Relaxed structures: WMoO6

In WMoO6, one Mo atom in 4 was replaced by V or Ta. All runs used one cell of 32 atoms, in which the atoms and the lattice relaxed.

V substituting for Mo in WMoO6 (P4/n), 1 in 4, spin-polarized, relaxed in PBEsol (VASP):
{"group": "I4", "cell": {"a": 7.439, "c": 15.843}, "sites": [["Mo", "2a", 0, 0, 0.1055], ["Mo", "4b", 0, 0.5, 0.3929], ["O", "2a", 0, 0, 0.2484], ["O", "2a", 0, 0, 0.5009], ["O", "2a", 0, 0, 0.7464], ["O", "2a", 0, 0, 0.9967], ["O", "4b", 0, 0.5, 0.0022], ["O", "4b", 0, 0.5, 0.2534], ["O", "8c", 0.0021, 0.752, 0.6242], ["O", "8c", 0.0024, 0.7516, 0.1239], ["O", "8c", 0.0337, 0.251, 0.8753], ["O", "8c", 0.0342, 0.2503, 0.3769], ["V", "2a", 0, 0, 0.6045], ["W", "2a", 0, 0, 0.3591], ["W", "2a", 0, 0, 0.856], ["W", "4b", 0, 0.5, 0.1424]]}

Ta substituting for Mo in WMoO6 (P4/n), 1 in 4, relaxed in PBEsol (VASP):
{"group": "I4", "cell": {"a": 7.549, "c": 15.792}, "sites": [["Mo", "2a", 0, 0, 0.1099], ["Mo", "4b", 0, 0.5, 0.3915], ["O", "2a", 0, 0, 0.2487], ["O", "2a", 0, 0, 0.4903], ["O", "2a", 0, 0, 0.7481], ["O", "2a", 0, 0, 0.9996], ["O", "4b", 0, 0.5, 0.0013], ["O", "4b", 0, 0.5, 0.2539], ["O", "8c", 0.0007, 0.7474, 0.3739], ["O", "8c", 0.0007, 0.7502, 0.8766], ["O", "8c", 0.0022, 0.7517, 0.1258], ["O", "8c", 0.0024, 0.7441, 0.6231], ["Ta", "2a", 0, 0, 0.6062], ["W", "2a", 0, 0, 0.3614], ["W", "2a", 0, 0, 0.8595], ["W", "4b", 0, 0.5, 0.1426]]}
